Relaxed structures: CdZnSeTe

One point defect at a time was put into CdZnSeTe: Se vacancy (site 1 of 2); Zn-on-Cd antisite (site 2 of 2); Te vacancy (site 2 of 2). The perfect cell has 32 atoms. Its lattice was held, and the atoms relaxed.

A neutral Se vacancy (site 1 of 2) in CdZnSeTe (I212121), 32-atom cell, relaxed in HSE06:
31
Lattice="-6.1107 6.1093 0 -6.1107 -6.1093 0 3.0553 3.0547 12.3746" pbc="T T T"
Cd -4.599 -3.177 0.023
Cd -1.512 0.122 0.023
Cd -7.664 0.174 0.02
Cd -4.557 2.881 0.02
Te -9.166 -1.527 1.626
Te -3.055 -1.527 1.643
Se -6.111 -4.582 1.713
Se -6.111 1.527 1.687
Zn -7.508 -2.987 3.137
Zn -4.699 -0.032 3.125
Zn -7.522 3.086 3.125
Zn -4.713 6.042 3.137
Se -6.158 -1.445 4.549
Te -9.102 1.452 4.52
Te -3.119 1.603 4.52
Se -6.063 4.5 4.549
Cd -4.718 -3.095 6.024
Cd -1.393 0.041 6.024
Cd -7.118 0.485 6.447
Cd -5.103 2.57 6.447
Te -3.055 4.582 7.609
Te -3.055 -1.527 7.738
Se 0 1.527 7.773
Zn -1.485 3.053 9.076
Zn -4.626 6.111 9.076
Zn -4.463 -0.3 9.545
Zn -7.759 3.354 9.545
Te -3.076 1.564 10.692
Se -0.048 4.5 10.65
Se -6.063 4.664 10.65
Te -3.035 7.6 10.692

A neutral Se vacancy (site 1 of 2) in CdZnSeTe (I212121), 32-atom cell, relaxed in PBEsol:
31
Lattice="-6.0432 6.0433 0 -6.0432 -6.0433 0 3.0216 3.0217 12.2122" pbc="T T T"
Cd -4.556 -3.156 0.013
Cd -1.487 0.134 0.013
Cd -7.581 0.184 0.013
Cd -4.505 2.838 0.013
Te -9.065 -1.511 1.606
Te -3.022 -1.511 1.625
Se -6.043 -4.532 1.721
Se -6.043 1.511 1.68
Zn -7.43 -2.947 3.105
Zn -4.649 -0.034 3.088
Zn -7.438 3.056 3.088
Zn -4.657 5.969 3.105
Se -6.107 -1.409 4.507
Te -8.976 1.416 4.47
Te -3.11 1.605 4.47
Se -5.979 4.431 4.507
Cd -4.666 -3.068 5.931
Cd -1.377 0.047 5.931
Cd -7.031 0.48 6.416
Cd -5.056 2.542 6.416
Te -3.022 4.532 7.494
Te -3.022 -1.511 7.614
Se 0 1.511 7.669
Zn -1.471 3.015 8.956
Zn -4.572 6.05 8.956
Zn -4.432 -0.28 9.382
Zn -7.655 3.301 9.382
Te -3.046 1.55 10.542
Se -0.053 4.446 10.49
Se -5.99 4.619 10.49
Te -2.997 7.515 10.542

A neutral Se vacancy (site 1 of 2) in CdZnSeTe (I212121), 32-atom cell, relaxed in r2SCAN:
31
Lattice="-6.0846 6.0841 0 -6.0846 -6.0841 0 3.0423 3.0421 12.3507" pbc="T T T"
Cd -4.585 -3.171 0.021
Cd -1.499 0.129 0.021
Cd -7.635 0.187 0.017
Cd -4.534 2.855 0.017
Te -9.127 -1.521 1.624
Te -3.042 -1.521 1.645
Se -6.085 -4.563 1.732
Se -6.085 1.521 1.698
Zn -7.479 -2.97 3.134
Zn -4.679 -0.032 3.123
Zn -7.491 3.074 3.123
Zn -4.69 6.012 3.134
Se -6.142 -1.428 4.536
Te -9.055 1.437 4.512
Te -3.114 1.605 4.512
Se -6.027 4.47 4.536
Cd -4.708 -3.085 6.001
Cd -1.377 0.043 6.001
Cd -7.076 0.492 6.467
Cd -5.093 2.551 6.467
Te -3.042 4.563 7.593
Te -3.042 -1.521 7.716
Se 0 1.521 7.766
Zn -1.482 3.035 9.055
Zn -4.603 6.091 9.055
Zn -4.441 -0.305 9.52
Zn -7.728 3.347 9.52
Se -0.049 4.475 10.61
Se -6.036 4.652 10.61
Te -3.07 1.559 10.661
Te -3.014 7.567 10.661

A neutral Zn-on-Cd antisite (site 2 of 2) in CdZnSeTe (I212121), 32-atom cell, relaxed in HSE06:
32
Lattice="-6.1107 6.1093 0 -6.1107 -6.1093 0 3.0553 3.0547 12.3746" pbc="T T T"
Cd -4.591 -3.225 0.009
Cd -7.639 0.183 -0.001
Zn -1.527 0.154 0.002
Te -2.999 -1.463 1.546
Se -6.193 -4.653 1.61
Te -9.17 -1.522 1.621
Se -6.108 1.536 1.709
Zn -7.518 -3.042 3.054
Zn -4.693 -0.042 3.062
Zn -7.506 3.129 3.066
Zn -4.755 6.059 3.055
Te -9.187 1.54 4.436
Se -6.105 -1.543 4.487
Te -3.065 1.534 4.499
Se -6.106 4.577 4.549
Cd -7.573 0 6.139
Cd -4.655 -3.05 6.173
Cd -1.453 0.005 6.194
Cd -4.65 3.055 6.244
Se 0.01 1.535 7.845
Te -3.057 -1.533 7.891
Se -6.131 1.499 7.867
Te -3.022 4.608 7.922
Zn -4.715 0.015 9.316
Zn -7.527 3.001 9.311
Zn -1.357 3.015 9.321
Zn -4.705 6.181 9.313
Te -3.055 1.534 10.747
Se -6.113 4.589 10.662
Se 0.083 4.512 10.769
Te -3.109 7.699 10.835
Cd -1.519 5.935 12.365

A neutral Zn-on-Cd antisite (site 2 of 2) in CdZnSeTe (I212121), 32-atom cell, relaxed in PBEsol:
32
Lattice="-6.0432 6.0433 0 -6.0432 -6.0433 0 3.0216 3.0217 12.2122" pbc="T T T"
Cd -4.541 -3.2 0.011
Cd -7.555 0.194 -0.001
Zn -1.51 0.158 0.002
Te -2.963 -1.445 1.522
Se -6.13 -4.608 1.595
Te -9.069 -1.505 1.598
Se -6.04 1.521 1.7
Zn -7.435 -3.007 3.011
Zn -4.638 -0.047 3.021
Zn -7.422 3.103 3.026
Zn -4.705 5.989 3.013
Se -6.036 -1.529 4.422
Te -9.088 1.525 4.361
Te -3.033 1.52 4.431
Se -6.035 4.526 4.491
Cd -7.492 -0.001 6.05
Cd -4.602 -3.017 6.092
Cd -1.439 0.005 6.112
Cd -4.597 3.022 6.171
Se 0.01 1.519 7.744
Te -3.023 -1.516 7.799
Se -6.068 1.478 7.767
Te -2.985 4.561 7.833
Zn -4.664 0.017 9.196
Zn -7.446 2.962 9.19
Zn -1.34 2.98 9.201
Zn -4.651 6.122 9.192
Se -6.047 4.541 10.507
Te -3.021 1.518 10.606
Se 0.088 4.458 10.621
Te -3.077 7.618 10.698
Cd -1.503 5.86 12.2

A neutral Zn-on-Cd antisite (site 2 of 2) in CdZnSeTe (I212121), 32-atom cell, relaxed in r2SCAN:
32
Lattice="-6.0846 6.0841 0 -6.0846 -6.0841 0 3.0423 3.0421 12.3507" pbc="T T T"
Cd -4.572 -3.223 0.011
Cd -7.606 0.195 -0.001
Zn -1.52 0.154 0.002
Te -2.983 -1.453 1.542
Se -6.176 -4.641 1.612
Te -9.132 -1.515 1.618
Se -6.082 1.531 1.721
Zn -7.49 -3.03 3.043
Zn -4.737 6.032 3.045
Zn -4.669 -0.043 3.055
Zn -7.475 3.122 3.059
Te -9.152 1.536 4.416
Se -6.079 -1.538 4.461
Te -3.053 1.529 4.486
Se -6.078 4.557 4.531
Cd -7.536 0.002 6.119
Cd -4.642 -3.036 6.16
Cd -1.441 0.006 6.183
Cd -4.635 3.044 6.24
Se 0.011 1.53 7.842
Te -3.044 -1.527 7.882
Se -6.108 1.489 7.866
Te -3.004 4.593 7.917
Zn -4.692 0.014 9.302
Zn -7.499 2.986 9.294
Zn -1.349 3.002 9.307
Zn -4.681 6.161 9.297
Se -6.087 4.571 10.624
Te -3.041 1.529 10.725
Se 0.092 4.486 10.743
Te -3.098 7.671 10.817
Cd -1.512 5.898 12.339

A neutral Te vacancy (site 2 of 2) in CdZnSeTe (I212121), 32-atom cell, relaxed in HSE06:
31
Lattice="-6.1107 6.1093 0 -6.1107 -6.1093 0 3.0553 3.0547 12.3746" pbc="T T T"
Cd -4.586 -3.258 0.01
Cd -1.525 0.203 0.01
Te -3.055 -1.527 1.59
Se -6.111 1.527 1.641
Se -6.111 -4.582 1.723
Te -9.166 -1.527 1.702
Zn -4.712 -0.006 3.087
Zn -7.51 3.06 3.087
Zn -7.455 -3.03 3.192
Zn -4.767 6.084 3.192
Te -2.995 1.439 4.543
Te -9.226 1.616 4.543
Se -5.993 -1.542 4.566
Se -6.228 4.597 4.566
Cd -7.607 -0.064 6.046
Cd -4.614 3.118 6.046
Cd -4.103 -2.541 6.48
Cd -2.008 -0.513 6.48
Se -6.111 1.527 7.727
Se 0 1.527 7.652
Te -3.055 4.582 7.853
Zn -1.355 2.931 9.107
Zn -4.756 6.233 9.107
Zn -4.977 0.217 9.429
Zn -7.245 2.838 9.429
Se -6.078 4.609 10.618
Se -0.032 4.555 10.618
Te -3.041 1.458 10.659
Te -3.069 7.706 10.659
Cd -4.58 3.16 12.363
Cd -1.53 6.004 12.363

A neutral Te vacancy (site 2 of 2) in CdZnSeTe (I212121), 32-atom cell, relaxed in PBEsol:
31
Lattice="-6.0432 6.0433 0 -6.0432 -6.0433 0 3.0216 3.0217 12.2122" pbc="T T T"
Cd -4.535 -3.236 0.003
Cd -1.508 0.215 0.003
Te -3.022 -1.511 1.568
Se -6.043 1.511 1.629
Se -6.043 -4.532 1.717
Te -9.065 -1.511 1.707
Zn -4.658 -0.01 3.047
Zn -7.428 3.031 3.047
Zn -7.368 -2.998 3.167
Zn -4.718 6.019 3.167
Se -5.905 -1.539 4.523
Te -2.944 1.398 4.493
Te -9.142 1.624 4.493
Se -6.181 4.56 4.523
Cd -7.53 -0.065 5.952
Cd -4.556 3.086 5.952
Cd -4.062 -2.512 6.458
Cd -1.981 -0.51 6.458
Se 0 1.511 7.527
Se -6.043 1.511 7.588
Te -3.022 4.532 7.756
Zn -1.341 2.895 8.989
Zn -4.702 6.17 8.989
Zn -4.91 0.205 9.262
Zn -7.176 2.817 9.262
Te -3.006 1.437 10.509
Se -0.033 4.503 10.456
Se -6.01 4.562 10.456
Te -3.037 7.628 10.509
Cd -4.538 3.123 12.193
Cd -1.505 5.942 12.193

A neutral Te vacancy (site 2 of 2) in CdZnSeTe (I212121), 32-atom cell, relaxed in r2SCAN:
31
Lattice="-6.0846 6.0841 0 -6.0846 -6.0841 0 3.0423 3.0421 12.3507" pbc="T T T"
Cd -4.565 -3.261 0.006
Cd -1.52 0.219 0.006
Te -3.042 -1.521 1.583
Se -6.085 -4.563 1.736
Te -9.127 -1.521 1.714
Se -6.085 1.521 1.654
Zn -4.687 -0.01 3.083
Zn -7.482 3.052 3.083
Zn -7.421 -3.018 3.196
Zn -4.748 6.06 3.196
Te -2.973 1.421 4.537
Te -9.196 1.621 4.537
Se -5.954 -1.546 4.555
Se -6.215 4.588 4.555
Cd -7.572 -0.067 6.02
Cd -4.597 3.109 6.02
Cd -4.08 -2.523 6.511
Cd -2.005 -0.519 6.511
Se 0 1.521 7.634
Se -6.085 1.521 7.703
Te -3.042 4.563 7.837
Zn -1.354 2.915 9.084
Zn -4.73 6.211 9.084
Zn -4.964 0.22 9.4
Zn -7.205 2.823 9.4
Te -3.028 1.441 10.625
Se -0.037 4.536 10.575
Se -6.048 4.59 10.575
Te -3.056 7.685 10.625
Cd -4.56 3.148 12.336
Cd -1.525 5.979 12.336
